Relaxed structures: In5AlP2As4

One point defect at a time was put into In5AlP2As4: P vacancy (next to 4 In); As vacancy (site 4 of 4). The perfect cell has 48 atoms. Its lattice was held, and the atoms relaxed.

In5AlP2As4 (P3m1), relaxed in r2SCAN+rVV10:
{"group": "P3m1", "cell": {"a": 4.19, "c": 20.754}, "sites": [["Al", "1a", 0, 0, 0.172], ["As", "1a", 0, 0, 0.0537], ["As", "1a", 0, 0, 0.709], ["As", "1b", "1/3", "2/3", 0.5368], ["As", "1b", "1/3", "2/3", 0.8812], ["In", "1a", 0, 0, 0.491], ["In", "1a", 0, 0, 0.8356], ["In", "1b", "1/3", "2/3", 0.0077], ["In", "1b", "1/3", "2/3", 0.3273], ["In", "1b", "1/3", "2/3", 0.6634], ["P", "1a", 0, 0, 0.3681], ["P", "1b", "1/3", "2/3", 0.2033]]}

A neutral P vacancy (next to 4 In) in In5AlP2As4 (P3m1), 48-atom cell, spin-polarized, relaxed in r2SCAN:
{"group": "P3m1", "cell": {"a": 8.414, "c": 20.822}, "sites": [["Al", "1c", "2/3", "1/3", 0.1734], ["Al", "3d", 0.1664, 0.3329, 0.175], ["As", "1a", 0, 0, 0.5373], ["As", "1a", 0, 0, 0.8802], ["As", "1c", "2/3", "1/3", 0.0548], ["As", "1c", "2/3", "1/3", 0.71], ["As", "3d", 0.0017, 0.5008, 0.8815], ["As", "3d", 0.1666, 0.3333, 0.056], ["As", "3d", 0.1685, 0.337, 0.706], ["As", "3d", 0.51, 0.0199, 0.5309], ["In", "1a", 0, 0, 0.0084], ["In", "1a", 0, 0, 0.329], ["In", "1a", 0, 0, 0.6635], ["In", "1c", "2/3", "1/3", 0.4585], ["In", "1c", "2/3", "1/3", 0.837], ["In", "3d", 0.0011, 0.5005, 0.0088], ["In", "3d", 0.1671, 0.3343, 0.8337], ["In", "3d", 0.1684, 0.3369, 0.4943], ["In", "3d", 0.5011, 0.0022, 0.3333], ["In", "3d", 0.5032, 0.0064, 0.6591], ["P", "1a", 0, 0, 0.2053], ["P", "3d", 0.1654, 0.3307, 0.3708], ["P", "3d", 0.5015, 0.0029, 0.2076]]}

A neutral P vacancy (next to 4 In) in In5AlP2As4 (P3m1), 48-atom cell, spin-polarized, relaxed in PBEsol:
{"group": "P3m1", "cell": {"a": 8.385, "c": 20.73}, "sites": [["Al", "1c", "2/3", "1/3", 0.1742], ["Al", "3d", 0.1666, 0.3332, 0.1765], ["As", "1a", 0, 0, 0.537], ["As", "1a", 0, 0, 0.8801], ["As", "1c", "2/3", "1/3", 0.0549], ["As", "1c", "2/3", "1/3", 0.7103], ["As", "3d", 0.0023, 0.5011, 0.8816], ["As", "3d", 0.1666, 0.3332, 0.0566], ["As", "3d", 0.1689, 0.3378, 0.7053], ["As", "3d", 0.5122, 0.0243, 0.5296], ["In", "1a", 0, 0, 0.0088], ["In", "1a", 0, 0, 0.3296], ["In", "1a", 0, 0, 0.6632], ["In", "1c", "2/3", "1/3", 0.453], ["In", "1c", "2/3", "1/3", 0.8375], ["In", "3d", 0.0015, 0.5008, 0.0092], ["In", "3d", 0.1671, 0.3343, 0.8332], ["In", "3d", 0.1689, 0.3379, 0.4944], ["In", "3d", 0.5022, 0.0044, 0.3342], ["In", "3d", 0.5038, 0.0076, 0.658], ["P", "1a", 0, 0, 0.2058], ["P", "3d", 0.1654, 0.3307, 0.3709], ["P", "3d", 0.5016, 0.0033, 0.2084]]}

A neutral P vacancy (next to 4 In) in In5AlP2As4 (P3m1), 48-atom cell, spin-polarized, relaxed in r2SCAN+rVV10:
{"group": "P3m1", "cell": {"a": 8.38, "c": 20.754}, "sites": [["Al", "1c", "2/3", "1/3", 0.1735], ["Al", "3d", 0.1664, 0.3329, 0.1754], ["As", "1a", 0, 0, 0.5374], ["As", "1a", 0, 0, 0.8801], ["As", "1c", "2/3", "1/3", 0.0547], ["As", "1c", "2/3", "1/3", 0.7104], ["As", "3d", 0.002, 0.501, 0.8815], ["As", "3d", 0.1666, 0.3332, 0.0562], ["As", "3d", 0.1688, 0.3376, 0.7057], ["As", "3d", 0.5111, 0.0222, 0.5305], ["In", "1a", 0, 0, 0.0083], ["In", "1a", 0, 0, 0.3293], ["In", "1a", 0, 0, 0.6635], ["In", "1c", "2/3", "1/3", 0.4561], ["In", "1c", "2/3", "1/3", 0.8373], ["In", "3d", 0.0013, 0.5007, 0.0087], ["In", "3d", 0.1671, 0.3343, 0.8333], ["In", "3d", 0.1687, 0.3373, 0.4947], ["In", "3d", 0.5018, 0.0035, 0.3337], ["In", "3d", 0.5036, 0.0072, 0.6587], ["P", "1a", 0, 0, 0.2056], ["P", "3d", 0.1654, 0.3309, 0.3712], ["P", "3d", 0.5016, 0.0032, 0.208]]}

A neutral As vacancy (site 4 of 4) in In5AlP2As4 (P3m1), 48-atom cell, spin-polarized, relaxed in r2SCAN:
{"group": "P3m1", "cell": {"a": 8.414, "c": 20.822}, "sites": [["Al", "1c", "2/3", "1/3", 0.1847], ["Al", "3d", 0.1635, 0.3269, 0.167], ["As", "1a", 0, 0, 0.5363], ["As", "1a", 0, 0, 0.8835], ["As", "1c", "2/3", "1/3", 0.7063], ["As", "3d", 0.0011, 0.5005, 0.5363], ["As", "3d", 0.1665, 0.3329, 0.7105], ["As", "3d", 0.1709, 0.3418, 0.0503], ["As", "3d", 0.5022, 0.0044, 0.8829], ["In", "1a", 0, 0, 0.0114], ["In", "1a", 0, 0, 0.326], ["In", "1a", 0, 0, 0.6644], ["In", "1c", "2/3", "1/3", 0.4917], ["In", "1c", "2/3", "1/3", 0.8327], ["In", "3d", 0.0027, 0.5013, 0.664], ["In", "3d", 0.1666, 0.3333, 0.4904], ["In", "3d", 0.1667, 0.3335, 0.8388], ["In", "3d", 0.5002, 0.0004, 0.3263], ["In", "3d", 0.5216, 0.0433, 0.0114], ["P", "1a", 0, 0, 0.2023], ["P", "1c", "2/3", "1/3", 0.3675], ["P", "3d", 0.1667, 0.3334, 0.3665], ["P", "3d", 0.5006, 0.0012, 0.2007]]}

A neutral As vacancy (site 4 of 4) in In5AlP2As4 (P3m1), 48-atom cell, spin-polarized, relaxed in PBEsol:
{"group": "P3m1", "cell": {"a": 8.385, "c": 20.73}, "sites": [["Al", "1c", "2/3", "1/3", 0.1817], ["Al", "3d", 0.1636, 0.3272, 0.1675], ["As", "1a", 0, 0, 0.536], ["As", "1a", 0, 0, 0.8844], ["As", "1c", "2/3", "1/3", 0.7059], ["As", "3d", 0.0013, 0.5007, 0.5361], ["As", "3d", 0.1664, 0.3328, 0.711], ["As", "3d", 0.1716, 0.3431, 0.0501], ["As", "3d", 0.5027, 0.0054, 0.8837], ["In", "1a", 0, 0, 0.0125], ["In", "1a", 0, 0, 0.326], ["In", "1a", 0, 0, 0.6644], ["In", "1c", "2/3", "1/3", 0.4915], ["In", "1c", "2/3", "1/3", 0.8323], ["In", "3d", 0.0034, 0.5017, 0.6639], ["In", "3d", 0.1667, 0.3333, 0.8395], ["In", "3d", 0.1667, 0.3334, 0.4898], ["In", "3d", 0.5006, 0.0012, 0.3257], ["In", "3d", 0.523, 0.046, 0.0124], ["P", "1a", 0, 0, 0.2024], ["P", "1c", "2/3", "1/3", 0.3673], ["P", "3d", 0.1669, 0.3337, 0.3659], ["P", "3d", 0.5004, 0.0009, 0.2002]]}

A neutral As vacancy (site 4 of 4) in In5AlP2As4 (P3m1), 48-atom cell, spin-polarized, relaxed in r2SCAN+rVV10:
{"group": "P3m1", "cell": {"a": 8.38, "c": 20.754}, "sites": [["Al", "1c", "2/3", "1/3", 0.1823], ["Al", "3d", 0.1637, 0.3273, 0.1669], ["As", "1a", 0, 0, 0.5365], ["As", "1a", 0, 0, 0.8837], ["As", "1c", "2/3", "1/3", 0.7061], ["As", "3d", 0.0013, 0.5006, 0.5364], ["As", "3d", 0.1665, 0.333, 0.7109], ["As", "3d", 0.1712, 0.3424, 0.0501], ["As", "3d", 0.5026, 0.0052, 0.8834], ["In", "1a", 0, 0, 0.0114], ["In", "1a", 0, 0, 0.3259], ["In", "1a", 0, 0, 0.6646], ["In", "1c", "2/3", "1/3", 0.4919], ["In", "1c", "2/3", "1/3", 0.8323], ["In", "3d", 0.0032, 0.5016, 0.664], ["In", "3d", 0.1666, 0.3332, 0.4903], ["In", "3d", 0.1669, 0.3338, 0.8392], ["In", "3d", 0.5004, 0.0008, 0.326], ["In", "3d", 0.5226, 0.0452, 0.0118], ["P", "1a", 0, 0, 0.2022], ["P", "1c", "2/3", "1/3", 0.3677], ["P", "3d", 0.1668, 0.3335, 0.3664], ["P", "3d", 0.5006, 0.0011, 0.2003]]}
